Relaxed structures: K3NaCu2P2

In K3NaCu2P2, one K atom in 12 (site 2 of 3) was replaced by Rb, Cs or Ba. All runs used one cell of 32 atoms, in which the atoms and the lattice relaxed.

K3NaCu2P2 (Pm), relaxed in r2SCAN (VASP):
{"group": "Pm", "cell": {"a": 5.958, "b": 5.511, "c": 6.195, "beta": 104.77}, "sites": [["Cu", "2c", 0.5437, 0.2465, 0.202], ["K", "1a", 0.3462, 0, 0.6769], ["K", "1a", 0.9931, 0, 0.0004], ["K", "1b", 0.0785, 0.5, 0.3735], ["Na", "1b", 0.7089, 0.5, 0.6787], ["P", "1a", 0.7735, 0, 0.4474], ["P", "1b", 0.3385, 0.5, 0.9486]]}

K3NaCu2P2 (Pm), relaxed in PBEsol (GPAW):
{"group": "Pm", "cell": {"a": 5.947, "b": 5.481, "c": 6.11, "beta": 104.68}, "sites": [["Cu", "2c", 0.5442, 0.247, 0.2012], ["K", "1a", 0.3502, 0, 0.675], ["K", "1a", 0.9958, 0, 0.0004], ["K", "1b", 0.076, 0.5, 0.3746], ["Na", "1b", 0.7051, 0.5, 0.6829], ["P", "1a", 0.7787, 0, 0.4477], ["P", "1b", 0.3319, 0.5, 0.9464]]}

Rb substituting for K (site 2 of 3) in K3NaCu2P2 (Pm), 1 in 12, relaxed in r2SCAN (VASP):
32
Lattice="-4.4957 5.5309 -5.974 4.4957 5.5309 5.974 7.6211 0 -5.9165" pbc="T T T"
P 3.526 5.531 -8.544
Cu 4.586 4.165 -7.125
Cu 4.586 6.896 -7.125
K -4.475 5.531 -5.957
K 1.537 5.531 -5.936
P 5.506 2.768 -5.664
P 5.506 8.294 -5.664
Na 2.918 2.788 -4.024
Na 8.912 2.79 -3.982
K 5.031 5.531 -4.02
Na 2.918 8.274 -4.024
Na 8.912 8.272 -3.982
Rb -1.068 5.531 -3.941
P 2.103 5.531 -2.672
P 8.116 5.531 -2.622
K 0.17 2.745 -2.24
K 6.173 2.773 -2.198
K 0.17 8.317 -2.24
K 6.173 8.289 -2.198
Cu 3.07 1.376 -1.196
Cu 3.092 4.191 -1.196
Cu 9.131 4.166 -1.175
Cu 3.092 6.87 -1.196
Cu 9.131 6.895 -1.175
Cu 3.07 9.686 -1.196
K 0.045 5.531 -0.01
K 6.082 5.531 0.039
P 3.908 2.787 0.304
P 3.908 8.275 0.304
K 3.443 5.531 1.96
K 9.492 5.531 1.964
P 6.569 5.531 3.332

Rb substituting for K (site 2 of 3) in K3NaCu2P2 (Pm), 1 in 12, relaxed in PBEsol (GPAW):
32
Lattice="-4.4624 5.5029 -5.8998 4.4624 5.5029 5.8998 7.5764 0 -5.8518" pbc="T T T"
K 3.12 5.503 -11.735
P 3.494 5.503 -8.451
Cu 4.57 4.141 -7.038
Cu 4.57 6.864 -7.038
K 1.528 5.503 -5.871
P 5.51 2.753 -5.576
P 5.51 8.253 -5.576
Na 2.891 2.77 -4.02
Na 8.867 2.777 -3.977
K 4.973 5.503 -3.962
Na 2.891 8.236 -4.02
Na 8.867 8.229 -3.977
Rb -1.076 5.503 -3.893
P 2.059 5.503 -2.641
P 8.042 5.503 -2.6
K 0.181 2.731 -2.204
K 6.147 2.756 -2.181
K 6.147 8.249 -2.181
K 0.181 8.275 -2.204
Cu 3.053 1.371 -1.176
Cu 9.075 4.144 -1.159
Cu 3.076 4.161 -1.183
Cu 3.076 6.845 -1.183
Cu 9.075 6.862 -1.159
Cu 3.053 9.635 -1.176
K 0.028 5.503 -0.013
K 6.031 5.503 0.028
P 3.93 2.771 0.316
P 3.93 8.235 0.316
K 3.397 5.503 1.94
K 9.404 5.503 1.949
P 6.494 5.503 3.288

Cs substituting for K (site 2 of 3) in K3NaCu2P2 (Pm), 1 in 12, relaxed in r2SCAN (VASP):
32
Lattice="-4.609 5.5524 -5.9538 4.609 5.5524 5.9538 7.7407 0 -5.8391" pbc="T T T"
K 3.128 5.552 -11.742
P 3.436 5.552 -8.401
Cu 4.567 4.181 -7.028
Cu 4.567 6.924 -7.028
K 1.462 5.552 -5.88
P 5.606 2.784 -5.647
P 5.606 8.321 -5.647
Na 3.033 2.836 -4.013
K 5.135 5.552 -3.985
Na 3.033 8.269 -4.013
Na 9.097 2.832 -3.881
Na 9.097 8.272 -3.881
Cs -1.138 5.552 -3.798
P 2.186 5.552 -2.677
P 8.246 5.552 -2.56
K 0.243 2.727 -2.238
K 6.28 2.789 -2.162
K 6.28 8.315 -2.162
K 0.243 8.378 -2.238
Cu 3.114 1.39 -1.178
Cu 3.176 4.226 -1.199
Cu 3.176 6.879 -1.199
Cu 3.114 9.715 -1.178
Cu 9.292 4.183 -1.135
Cu 9.292 6.922 -1.135
K 0.066 5.552 -0.025
K 6.171 5.552 0.078
P 3.965 2.82 0.302
P 3.965 8.285 0.302
K 3.496 5.552 1.982
K 9.648 5.552 1.997
P 6.71 5.552 3.355

Cs substituting for K (site 2 of 3) in K3NaCu2P2 (Pm), 1 in 12, relaxed in PBEsol (GPAW):
32
Lattice="-4.5637 5.5194 -5.883 4.5637 5.5194 5.883 7.6819 0 -5.783" pbc="T T T"
K 3.103 5.519 -11.622
P 3.412 5.519 -8.331
Cu 4.549 4.151 -6.96
Cu 4.549 6.888 -6.96
K 1.469 5.519 -5.821
P 5.592 2.768 -5.564
P 5.592 8.271 -5.564
Na 2.994 2.809 -4.001
Na 2.994 8.23 -4.001
Na 9.031 2.813 -3.891
K 5.058 5.519 -3.928
Na 9.031 8.226 -3.891
Cs -1.131 5.519 -3.774
P 2.125 5.519 -2.636
P 8.158 5.519 -2.549
K 0.243 2.716 -2.203
K 6.244 2.771 -2.151
K 0.243 8.323 -2.203
K 6.244 8.268 -2.151
Cu 3.095 1.386 -1.159
Cu 3.149 4.191 -1.178
Cu 3.149 6.848 -1.178
Cu 3.095 9.653 -1.159
Cu 9.217 4.158 -1.125
Cu 9.217 6.881 -1.125
K 0.036 5.519 -0.025
K 6.119 5.519 0.066
P 3.985 2.799 0.317
P 3.985 8.24 0.317
K 3.448 5.519 1.961
K 9.545 5.519 1.979
P 6.623 5.519 3.313

Ba substituting for K (site 2 of 3) in K3NaCu2P2 (Pm), 1 in 12, relaxed in r2SCAN (VASP):
32
Lattice="-4.3136 5.4996 -6.0564 4.3136 5.4996 6.0564 7.4657 0 -6.1186" pbc="T T T"
P 3.706 5.5 -8.933
Cu 4.63 4.14 -7.404
Cu 4.63 6.859 -7.404
K 1.88 5.5 -6.181
P 5.325 2.77 -5.798
P 5.325 8.229 -5.798
Ba -0.871 5.5 -4.167
Na 2.726 2.735 -4.086
Na 8.597 2.826 -4.138
K 4.922 5.5 -4.137
Na 8.597 8.174 -4.138
Na 2.726 8.264 -4.086
P 7.926 5.5 -2.779
P 2.027 5.5 -2.706
K 5.955 2.744 -2.299
K 5.955 8.255 -2.299
K 0.117 2.661 -2.166
K 0.117 8.338 -2.166
Cu 8.871 4.134 -1.29
Cu 8.871 6.865 -1.29
Cu 3.03 1.319 -1.231
Cu 2.997 4.127 -1.227
Cu 2.997 6.872 -1.227
Cu 3.03 9.68 -1.231
K 0.049 5.5 0.011
K 5.972 5.5 -0.036
P 3.79 2.728 0.32
P 3.79 8.271 0.32
K 3.362 5.5 1.932
K 9.236 5.5 1.877
P 6.374 5.5 3.308
K 4.328 5.5 6.035

Ba substituting for K (site 2 of 3) in K3NaCu2P2 (Pm), 1 in 12, relaxed in PBEsol (GPAW):
32
Lattice="-4.3041 5.4704 -5.986 4.3041 5.4704 5.986 7.443 0 -6.0431" pbc="T T T"
P 3.674 5.47 -8.827
Cu 4.625 4.118 -7.306
Cu 4.625 6.823 -7.306
K 1.854 5.47 -6.114
P 5.356 2.754 -5.708
P 5.356 8.187 -5.708
Na 2.728 2.718 -4.057
Na 8.571 2.807 -4.123
Ba -0.888 5.47 -4.117
K 4.885 5.47 -4.079
Na 8.571 8.134 -4.123
Na 2.728 8.223 -4.057
P 1.994 5.47 -2.68
P 7.874 5.47 -2.74
K 5.955 2.732 -2.267
K 5.955 8.209 -2.267
K 0.123 2.651 -2.153
K 0.123 8.29 -2.153
Cu 8.848 4.113 -1.257
Cu 8.848 6.828 -1.257
Cu 3.019 1.316 -1.212
Cu 2.986 4.108 -1.203
Cu 2.986 6.833 -1.203
Cu 3.019 9.625 -1.212
K 0.04 5.47 0.006
K 5.934 5.47 -0.037
P 3.813 2.715 0.333
P 3.813 8.226 0.333
K 3.324 5.47 1.922
K 9.19 5.47 1.867
P 6.331 5.47 3.266
K 4.316 5.47 5.964
